Trigonal Mn2Co2V2O9 from first principles

The starting structure is that of Mn4Nb2O9 (P-3c1), with the Mn on one of its sites replaced by Co, and Nb replaced by V.

VASP relaxed the atoms and the lattice in PBE+U, with PBE PAW potentials (O, V_pv, Mn_pv, Co), a 520 eV cutoff, Gaussian smearing of 0.05 eV, U = 3.25 eV on V d, U = 3.9 eV on Mn d, U = 3.32 eV on Co d and 5×5×2 k-points along the computed cell's own vectors. r2SCAN was run once at that geometry, with no U, from the same starting spins. The spins are collinear and spin–orbit coupling is left out, so no moment has an orbital part. An atom's moment is the part within a sphere round it, so the atoms' moments needn't add up to the cell's. In a test, such moments on V to Ni lay typically 0.2 to 0.4 μB from measured ordered moments. In a test, a search of spin orders like the one below ended with antiparallel spins for three in four known antiferromagnets, and with parallel ones for seven in eight ferromagnets.

Computing times, on virtual CPUs of a shared Intel Xeon server
Method | k-points | Work | Runs | Total CPU time
PBE+U (VASP) | 5×5×2 | 1 cell of 30 atoms, relaxed | 18 | 14 h
r2SCAN (VASP) | 5×5×2 | 1 cell of 30 atoms, fixed geometry | 1 | 84 min
A total includes any relaxation, mostly from another method's geometry, and further runs for band edges, spin states, other properties or references, whose cells and meshes can differ.

The PBE+U formation energy is against the pure elements, each relaxed by the same method but with no U on V, Mn or Co. It includes the fitted corrections of Wang et al. (2021) that the Materials Project uses: −0.687 eV for each O, −1.700 eV for each V, −1.668 eV for each Mn and −1.638 eV for each Co. In a test on known compounds, such values lay typically 0.05 eV per atom from measured enthalpies, and over 0.18 in one case of ten. It doesn't show whether the crystal is stable against other compounds.

Property | Method and value
Net spin moment of the 30-atom cell | PBE+U gives 32.00 μB, r2SCAN gives 32.01 μB
Formation energy | PBE+U gives −1.996 eV/atom
Volume | PBE+U gives 10.78 Å³ per atom

In PBE+U the state given has parallel spins, and a gap at the computed k-points. Its spins started with sizes of 3 μB on V, 5 μB on Mn and 4 μB on Co. The crystal was first relaxed from a start with parallel spins, and two other patterns of signs were then tried at that geometry. The first state is the one given. The nearest other had antiparallel spins that cancel, and lay 248 meV per atom of Co, Mn or V above it. An order that wasn't tried may lie lower. The same was done from low starting moments on Co, which ended 64 meV per atom higher, with no moment on Co. The relaxation kept the symmetry of the atoms and their starting spins. Any distortions of under 0.02 Å were then averaged out.

The crystal is trigonal (P-3c1). Its 30-atom cell in POSCAR format:
Mn2Co2V2O9
1.0
5.1647 0 0
-2.5823 4.4727 0
0 0 13.9975
O V Mn Co
18 4 4 4
Direct
0.7179 0.7179 0.75
0.2821 0 0.75
0 0.2821 0.75
0.2821 0.2821 0.25
0.7179 0 0.25
0 0.7179 0.25
0.3293 0.2988 0.9112
0.9696 0.6707 0.9112
0.7012 0.0304 0.9112
0.6707 0.9696 0.5888
0.0304 0.7012 0.5888
0.2988 0.3293 0.5888
0.7012 0.6707 0.4112
0.9696 0.2988 0.4112
0.3293 0.0304 0.4112
0.2988 0.9696 0.0888
0.0304 0.3293 0.0888
0.6707 0.7012 0.0888
0 0 0.6465
0 0 0.8535
0 0 0.3535
0 0 0.1465
0.6667 0.3333 0.5207
0.6667 0.3333 0.0207
0.3333 0.6667 0.9793
0.3333 0.6667 0.4793
0.6667 0.3333 0.8025
0.6667 0.3333 0.3025
0.3333 0.6667 0.6975
0.3333 0.6667 0.1975

Spin moments in μB, in the same order of atoms:
PBE+U: 0.05 0.05 0.05 0.05 0.05 0.05 −0.01 −0.01 −0.01 −0.01 −0.01 −0.01 −0.01 −0.01 −0.01 −0.01 −0.01 −0.01 0.46 0.46 0.46 0.46 4.53 4.53 4.53 4.53 2.69 2.69 2.69 2.69
r2SCAN: 0.09 0.09 0.09 0.09 0.09 0.09 0.02 0.02 0.02 0.02 0.02 0.02 0.02 0.02 0.02 0.02 0.02 0.02 0.52 0.52 0.52 0.52 4.38 4.38 4.38 4.38 2.64 2.64 2.64 2.64